Relaxed structures: InGa2AlP4

In InGa2AlP4, every Al atom was replaced by B, Ti or Au. Each began in the structure of InGa2AlP4, and the atoms and the lattice relaxed within its symmetry.

InGa2AlP4 (P-42m), relaxed in r2SCAN (VASP):
{"group": "P-42m", "cell": {"a": 5.562, "c": 5.581}, "sites": [["Al", "1c", 0, 0, 0.5], ["Ga", "2e", 0, 0.5, 0], ["In", "1b", 0.5, 0.5, 0.5], ["P", "4n", 0.2394, 0.2394, 0.7601]]}

InGa2BP4 (P-42m), relaxed in r2SCAN (VASP):
{"group": "P-42m", "cell": {"a": 5.379, "c": 5.264}, "sites": [["B", "1c", 0, 0, 0.5], ["Ga", "2e", 0, 0.5, 0], ["In", "1b", 0.5, 0.5, 0.5], ["P", "4n", 0.2173, 0.2173, 0.7349]]}

InGa2BP4 (P-42m), relaxed in PBEsol (VASP):
{"group": "P-42m", "cell": {"a": 5.357, "c": 5.247}, "sites": [["B", "1c", 0, 0, 0.5], ["Ga", "2e", 0, 0.5, 0], ["In", "1b", 0.5, 0.5, 0.5], ["P", "4n", 0.2163, 0.2163, 0.7342]]}

InGa2TiP4 (P-42m), spin-polarized, relaxed in PBEsol (VASP):
{"group": "P-42m", "cell": {"a": 5.501, "c": 5.76}, "sites": [["Ga", "2e", 0, 0.5, 0], ["In", "1b", 0.5, 0.5, 0.5], ["P", "4n", 0.2387, 0.2387, 0.7645], ["Ti", "1c", 0, 0, 0.5]]}

InGa2AuP4 (P-42m), relaxed in PBEsol (VASP):
{"group": "P-42m", "cell": {"a": 5.409, "c": 5.857}, "sites": [["Au", "1c", 0, 0, 0.5], ["Ga", "2e", 0, 0.5, 0], ["In", "1b", 0.5, 0.5, 0.5], ["P", "4n", 0.2385, 0.2385, 0.7666]]}

InGa2TiP4 (P-42m), held on the lattice of InGa2AlP4, spin-polarized, relaxed in r2SCAN (VASP):
{"group": "P-42m", "cell": {"a": 5.562, "c": 5.581}, "sites": [["Ga", "2e", 0, 0.5, 0], ["In", "1b", 0.5, 0.5, 0.5], ["P", "4n", 0.2415, 0.2415, 0.7661], ["Ti", "1c", 0, 0, 0.5]]}

InGa2TiP4 (P-42m), held on the lattice of InGa2AlP4, spin-polarized, relaxed in PBEsol (VASP):
{"group": "P-42m", "cell": {"a": 5.546, "c": 5.572}, "sites": [["Ga", "2e", 0, 0.5, 0], ["In", "1b", 0.5, 0.5, 0.5], ["P", "4n", 0.2394, 0.2394, 0.764], ["Ti", "1c", 0, 0, 0.5]]}
